RhCoInAl (F-43m)

RhCoInAl was built from RhCoZnAl (F-43m) by replacing Zn by In.

Method
We optimised the atoms and lattice with plane-wave PBEsol in VASP, keeping the symmetry. We then ran the hybrid HSE06 (VASP) on the result. For comparison we relaxed it with the machine-learned potential MACE-MPA-0 and r2SCAN (VASP).

Computing times, on virtual CPUs of a shared AMD EPYC server
Method | k-points | One run
PBEsol (VASP) | 12×12×12 | not given
r2SCAN (VASP) | 12×12×12 | not given
HSE06 (VASP) | 10×10×10 | not given
MACE-MPA-0 | n/a | under 1 s on 1 CPU
PBEsol+DMFT (w2dynamics) | 18×18×18 | 11 min on 8 CPUs
One run is the wall time to compute the 4-atom cell from scratch, at fixed geometry with those k-points, plus any analysis of its bands, orbitals and charges, which differs between methods. HSE06 (VASP) takes its exact exchange from every second k-point along each axis. DMFT's k-points and times are for primitive cells, which can have fewer atoms, and one run covers its bands and all the iterations of its loop.

The properties listed below are for a state with no moment on Co. The Fermi velocity is from interpolated bands, which at times puts it 10 to 20% too low. HSE06 tends to make a metal's bands too wide and its moments too large, so a GGA is often nearer to measurement. The density of states is a broadened average over interpolated bands, and can be 20% or more from the value at the Fermi level itself.

Structure
Cubic, F-43m (No. 216), with a = 6.070 Å
Al 4d (1/4, 1/4, 3/4)
Co 4a (0, 0, 0)
In 4c (1/4, 1/4, 1/4)
Rh 4b (0, 0, 1/2)

Properties
Property | PBEsol | HSE06 | MACE-MPA-0 | r2SCAN
Formation energy (eV/atom) | −0.405 | n/a | −0.388 | n/a
Volume per atom (Å³) | 13.98 | n/a | 14.60 | 14.14
Bulk modulus (GPa) | 181 | n/a | 157 | 182
Density of states at E_F (states/eV per atom) | 0.64 | 0.26 | n/a | 0.59
Shear modulus (GPa) | 51 | n/a | 61 | 58
Debye temperature from elasticity (K) | 332 | n/a | 364 | 353
Highest phonon at Γ (cm⁻¹) | 266 | n/a | 253 | 266
Mean Fermi velocity (10⁵ m/s) | 3.2 | 5.5 | n/a | 3.2

It has no band gap in PBEsol, and the states at the Fermi level are mainly Co d and Rh d. It has none in HSE06 either. RPA@r2SCAN in the program VASP has no result, as it didn't converge within the allowed steps. Dynamical mean-field theory (PBEsol+DMFT in w2dynamics; U = 7.3 eV and J = 0.88 eV on Co d; U = 4.5 eV and J = 0.67 eV on Rh d) describes the paramagnet at 600 K. Such results depend on U and J. The paramagnet is a Fermi liquid. It has a mass enhancement of 1.5 and no large unscreened d moment.

Stability
At 0 K, PBEsol finds no imaginary vibration at the zone centre.